Magnetic moments of Mo3Fe2CoC (Fd-3m)

The starting structure is that of Mo3Co3C (Fd-3m), with the Co on one of its sites replaced by Fe.

Method
VASP relaxed the atoms and the lattice in PBE, with PBE PAW potentials (C, Fe_pv, Co, Mo_pv), a 520 eV cutoff, Gaussian smearing of 0.1 eV and 4×4×4 k-points along the computed cell's own vectors. The spins are collinear and spin–orbit coupling is left out, so no moment has an orbital part. An atom's moment is the part within a sphere round it, so the atoms' moments needn't add up to the cell's. In a test, such moments on V to Ni lay typically 0.2 to 0.4 μB from measured ordered moments. In a test, a search of spin orders like the one below ended with antiparallel spins for three in four known antiferromagnets, and with parallel ones for seven in eight ferromagnets.

Computing times, on virtual CPUs of a shared Intel Xeon server
Method | k-points | Work | Runs | Total CPU time
PBE (VASP) | 4×4×4 | 1 cell of 28 atoms, relaxed | 7 | 13 h
A total includes any relaxation, mostly from another method's geometry, and further runs for band edges, spin states, other properties or references, whose cells and meshes can differ.

The PBE formation energy is against the pure elements, each relaxed by the same method, and has no fitted corrections. In a test on known compounds, such values lay typically 0.05 eV per atom from measured enthalpies, and over 0.18 in one case of ten. It doesn't show whether the crystal is stable against other compounds.

Structure
The crystal is cubic (Fd-3m). Its 28-atom cell in fractional coordinates:
a, b, c = 7.796, 7.796, 7.796 Å; α, β, γ = 60°, 60°, 60°
C 0.125 0.625 0.625
C 0.625 0.125 0.625
C 0.625 0.625 0.125
C 0.625 0.625 0.625
Fe 0.233 0.9223 0.9223
Fe 0.9223 0.233 0.9223
Fe 0.9223 0.9223 0.233
Fe 0.9223 0.9223 0.9223
Fe 0.017 0.3277 0.3277
Fe 0.3277 0.017 0.3277
Fe 0.3277 0.3277 0.017
Fe 0.3277 0.3277 0.3277
Co 0.625 0.125 0.125
Co 0.125 0.625 0.125
Co 0.125 0.125 0.625
Co 0.125 0.125 0.125
Mo 0.2973 0.2973 0.7027
Mo 0.7027 0.7027 0.2973
Mo 0.2973 0.7027 0.2973
Mo 0.7027 0.2973 0.7027
Mo 0.7027 0.2973 0.2973
Mo 0.2973 0.7027 0.7027
Mo 0.9527 0.9527 0.5473
Mo 0.5473 0.5473 0.9527
Mo 0.9527 0.5473 0.9527
Mo 0.5473 0.9527 0.5473
Mo 0.5473 0.9527 0.9527
Mo 0.9527 0.5473 0.5473

Spin moments in μB, in the same order of atoms:
PBE: 0.00 0.00 0.00 0.00 −0.62 −0.62 −0.62 1.32 0.62 0.62 0.62 −1.32 0.00 0.00 0.00 0.00 0.04 −0.02 0.04 −0.02 0.04 −0.02 −0.04 0.02 −0.04 0.02 −0.04 0.02

Results
Net spin moment of the 28-atom cell: PBE gives 0.00 μB
Formation energy: PBE gives −0.043 eV/atom
Volume: PBE gives 11.96 Å³ per atom

In PBE the state given has antiparallel spins that cancel, and no gap or one of under 0.1 eV. Its spins started with sizes of 3 μB on Fe and 2.5 μB on Co. The crystal was first relaxed from a start with parallel spins, and two other patterns of signs were then tried at that geometry. The lower lay 2 meV per atom of Co or Fe below the first state, so it was relaxed in its turn and is the one given. The first had no atom with a moment of 0.1 μB or more, with a net moment of 0.00 μB for this cell. So small a difference leaves the true order open. The relaxation kept the symmetry of the atoms and their starting spins. Any distortions of under 0.02 Å were then averaged out.